Computed properties of In5PS4Cl2 (Amm2)

This crystal was modelled from Ag5PS4Cl2 (Amm2) by replacing Ag by In.

Method
VASP relaxed the cell in r2SCAN, with PBE PAW potentials (P, S, Cl, In_d), a 520 eV cutoff, Gaussian smearing of 0.02 eV. A copy was also relaxed with PBE (VASP) and the machine-learned potential PET-MAD-S 1.6.

Computing times, on virtual CPUs of a shared server
Method | k-points | One run
r2SCAN (VASP) | 4×5×5 | not given
r2SCAN (GPAW) | 4×5×5 | 12 min on 8 CPUs
PBE (VASP) | 4×5×5 | not given
LAK (VASP) | 4×5×5 | not given
PET-MAD-S 1.6 | n/a | under 1 s on 1 CPU
One run is the wall time to compute the 12-atom cell from scratch, at fixed geometry with those k-points, plus any analysis of its bands, orbitals and charges, which differs between methods.

An atom moved by 1.3 Å as the cell relaxed, so its bonds may not be those that it was built with. The cell's proportions changed by 52% as it relaxed. A machine-learned potential finds that this structure, once disturbed, distorts and gains at least 10 meV per atom. The formation energy's elemental references include orthorhombic P and the S8 molecule.

Properties
Property | r2SCAN | PBE | PET-MAD-S 1.6
Band gap (eV) | 1.16 | 0.99 | n/a
Formation energy (eV/atom) | −0.549 | −0.472 | −0.569
Volume per atom (Å³) | 28.34 | 30.05 | 28.34
Harmonic-mean hole mass (m_e) | 0.47 | 0.30 | n/a

In r2SCAN the gap is direct; the valence edge is mainly In s and S p. LAK in the program VASP disagrees on the band gap, giving 1.67 eV.

Stability
At 0 K, PBE finds it unstable, with imaginary vibration at the zone centre (down to 37i cm⁻¹).

Structure
data_In5PS4Cl2
_symmetry_space_group_name_H-M 'Amm2'
_symmetry_Int_Tables_number 38
_cell_length_a 9.407
_cell_length_b 9.365
_cell_length_c 7.721
_cell_angle_alpha 90
_cell_angle_beta 90
_cell_angle_gamma 90
loop_
_atom_site_label
_atom_site_fract_x
_atom_site_fract_y
_atom_site_fract_z
P1 0 0 0.3591
S1 0.1813 0 0.5091
S2 0 0.1824 0.213
Cl1 0.5 0.1941 0.214
In1 0.2393 0.3151 0.4207
In2 0.5 0 0.4924